Relaxed structures: Mo6Al7

A uniaxial stress strained Mo6Al7 along [11-20]. Positive strain is tensile. The atoms and the rest of the lattice relaxed, so that the only stress is the imposed one.

Mo6Al7 (R-3m), -0.8% uniaxial strain along [11-20], relaxed in PBEsol (VASP):
{"group": "C2/m", "cell": {"a": 8.697, "b": 4.971, "c": 9.248, "beta": 108.32}, "sites": [["Al", "2a", 0, 0, 0], ["Al", "4i", 0.09, 0, 0.7625], ["Al", "8j", 0.1638, 0.2532, 0.2385], ["Mo", "4i", 0.0467, 0.5, 0.6399], ["Mo", "4i", 0.1466, 0.5, 0.9399], ["Mo", "4i", 0.166, 0, 0.4995]]}

Mo6Al7 (R-3m), +0.8% uniaxial strain along [11-20], relaxed in PBEsol (VASP):
{"group": "C2/m", "cell": {"a": 8.661, "b": 5.051, "c": 9.215, "beta": 108.22}, "sites": [["Al", "2a", 0, 0, 0], ["Al", "4i", 0.0891, 0, 0.761], ["Al", "8j", 0.164, 0.2536, 0.2381], ["Mo", "4i", 0.0467, 0.5, 0.6403], ["Mo", "4i", 0.1467, 0.5, 0.9399], ["Mo", "4i", 0.167, 0, 0.4994]]}

Mo6Al7 (R-3m), +1.6% uniaxial strain along [11-20], relaxed in PBEsol (VASP):
{"group": "C2/m", "cell": {"a": 8.644, "b": 5.091, "c": 9.199, "beta": 108.17}, "sites": [["Al", "2a", 0, 0, 0], ["Al", "4i", 0.0887, 0, 0.7602], ["Al", "8j", 0.164, 0.2538, 0.2378], ["Mo", "4i", 0.0467, 0.5, 0.6405], ["Mo", "4i", 0.1467, 0.5, 0.9399], ["Mo", "4i", 0.1675, 0, 0.4993]]}

Mo6Al7 (R-3m), +1.6% uniaxial strain along [11-20], other dimensions held, relaxed in PBEsol (VASP):
{"group": "C2/m", "cell": {"a": 8.679, "b": 5.091, "c": 9.231, "beta": 108.26}, "sites": [["Al", "2a", 0, 0, 0], ["Al", "4i", 0.0889, 0, 0.7603], ["Al", "8j", 0.164, 0.2538, 0.2383], ["Mo", "4i", 0.0468, 0.5, 0.6406], ["Mo", "4i", 0.1466, 0.5, 0.9395], ["Mo", "4i", 0.1672, 0, 0.4993]]}
